Relaxed structures: AgSnGaF6

Biaxial strain was applied to AgSnGaF6 in the (0001) plane. Positive strain is tensile. Indices refer to the conventional cell of the ordered crystal (P3). The atoms and the rest of the lattice relaxed, so that the only stress is the imposed one.

AgSnGaF6 (P3), relaxed in r2SCAN+rVV10 (VASP):
{"group": "P3", "cell": {"a": 5.561, "c": 4.356}, "sites": [["Ag", "1a", 0, 0, 0.1022], ["F", "3d", 0.1125, 0.7709, 0.6659], ["F", "3d", 0.4441, 0.0037, 0.2104], ["Ga", "1b", "1/3", "2/3", 0.4301], ["Sn", "1c", "2/3", "1/3", 0.614]]}

AgSnGaF6 (P3), relaxed in rev-vdW-DF2 (Quantum ESPRESSO):
{"group": "P3", "cell": {"a": 5.647, "c": 4.482}, "sites": [["Ag", "1a", 0, 0, 0.0827], ["F", "3d", 0.0004, 0.4317, 0.217], ["F", "3d", 0.1038, 0.7561, 0.6674], ["Ga", "1b", "1/3", "2/3", 0.4334], ["Sn", "1c", "2/3", "1/3", 0.6059]]}

AgSnGaF6 (P3), -1.5% biaxial strain in the (0001) plane, relaxed in r2SCAN+rVV10 (VASP):
{"group": "P3", "cell": {"a": 5.478, "c": 4.415}, "sites": [["Ag", "1a", 0, 0, 0.1025], ["F", "3d", 0.1158, 0.777, 0.6645], ["F", "3d", 0.4488, 0.0065, 0.2098], ["Ga", "1b", "1/3", "2/3", 0.4272], ["Sn", "1c", "2/3", "1/3", 0.6228]]}

AgSnGaF6 (P3), -1.5% biaxial strain in the (0001) plane, relaxed in rev-vdW-DF2 (Quantum ESPRESSO):
{"group": "P3", "cell": {"a": 5.562, "c": 4.537}, "sites": [["Ag", "1a", 0, 0, 0.0857], ["F", "3d", 0.1072, 0.7631, 0.6655], ["F", "3d", 0.4366, 0.0029, 0.2162], ["Ga", "1b", "1/3", "2/3", 0.43], ["Sn", "1c", "2/3", "1/3", 0.6146]]}

AgSnGaF6 (P3), -0.75% biaxial strain in the (0001) plane, relaxed in r2SCAN+rVV10 (VASP):
{"group": "P3", "cell": {"a": 5.519, "c": 4.384}, "sites": [["Ag", "1a", 0, 0, 0.1027], ["F", "3d", 0.1142, 0.774, 0.6652], ["F", "3d", 0.4466, 0.0051, 0.21], ["Ga", "1b", "1/3", "2/3", 0.4287], ["Sn", "1c", "2/3", "1/3", 0.6182]]}

AgSnGaF6 (P3), -0.75% biaxial strain in the (0001) plane, relaxed in rev-vdW-DF2 (Quantum ESPRESSO):
{"group": "P3", "cell": {"a": 5.604, "c": 4.508}, "sites": [["Ag", "1a", 0, 0, 0.0848], ["F", "3d", 0.1055, 0.7597, 0.6663], ["F", "3d", 0.4341, 0.0013, 0.2165], ["Ga", "1b", "1/3", "2/3", 0.4316], ["Sn", "1c", "2/3", "1/3", 0.6105]]}

AgSnGaF6 (P3), +0.75% biaxial strain in the (0001) plane, relaxed in r2SCAN+rVV10 (VASP):
{"group": "P3", "cell": {"a": 5.603, "c": 4.327}, "sites": [["Ag", "1a", 0, 0, 0.1019], ["F", "3d", 0.111, 0.7678, 0.6666], ["F", "3d", 0.4417, 0.0023, 0.2107], ["Ga", "1b", "1/3", "2/3", 0.4316], ["Sn", "1c", "2/3", "1/3", 0.6098]]}

AgSnGaF6 (P3), +0.75% biaxial strain in the (0001) plane, relaxed in rev-vdW-DF2 (Quantum ESPRESSO):
{"group": "P3", "cell": {"a": 5.689, "c": 4.459}, "sites": [["Ag", "1a", 0, 0, 0.0803], ["F", "3d", 0.0021, 0.4306, 0.2176], ["F", "3d", 0.1021, 0.7524, 0.6685], ["Ga", "1b", "1/3", "2/3", 0.4352], ["Sn", "1c", "2/3", "1/3", 0.6015]]}

AgSnGaF6 (P3), +1.5% biaxial strain in the (0001) plane, relaxed in r2SCAN+rVV10 (VASP):
{"group": "P3", "cell": {"a": 5.645, "c": 4.3}, "sites": [["Ag", "1a", 0, 0, 0.1009], ["F", "3d", 0.1094, 0.7647, 0.6674], ["F", "3d", 0.4391, 0.0008, 0.2111], ["Ga", "1b", "1/3", "2/3", 0.4334], ["Sn", "1c", "2/3", "1/3", 0.6057]]}

AgSnGaF6 (P3), +1.5% biaxial strain in the (0001) plane, relaxed in rev-vdW-DF2 (Quantum ESPRESSO):
{"group": "P3", "cell": {"a": 5.731, "c": 4.437}, "sites": [["Ag", "1a", 0, 0, 0.0772], ["F", "3d", 0.004, 0.4294, 0.2184], ["F", "3d", 0.1004, 0.7485, 0.6697], ["Ga", "1b", "1/3", "2/3", 0.437], ["Sn", "1c", "2/3", "1/3", 0.5968]]}

AgSnGaF6 (P3), +1.5% biaxial strain in the (0001) plane, other dimensions held, relaxed in r2SCAN+rVV10 (VASP):
{"group": "P3", "cell": {"a": 5.645, "c": 4.355}, "sites": [["Ag", "1a", 0, 0, 0.0923], ["F", "3d", 0.1093, 0.7637, 0.6676], ["F", "3d", 0.438, 0.0001, 0.2147], ["Ga", "1b", "1/3", "2/3", 0.4357], ["Sn", "1c", "2/3", "1/3", 0.6007]]}

AgSnGaF6 (P3), +1.5% biaxial strain in the (0001) plane, other dimensions held, relaxed in rev-vdW-DF2 (Quantum ESPRESSO):
{"group": "P3", "cell": {"a": 5.731, "c": 4.482}, "sites": [["Ag", "1a", 0, 0, 0.0707], ["F", "3d", 0.0048, 0.4289, 0.2211], ["F", "3d", 0.1001, 0.7475, 0.6699], ["Ga", "1b", "1/3", "2/3", 0.4387], ["Sn", "1c", "2/3", "1/3", 0.5928]]}
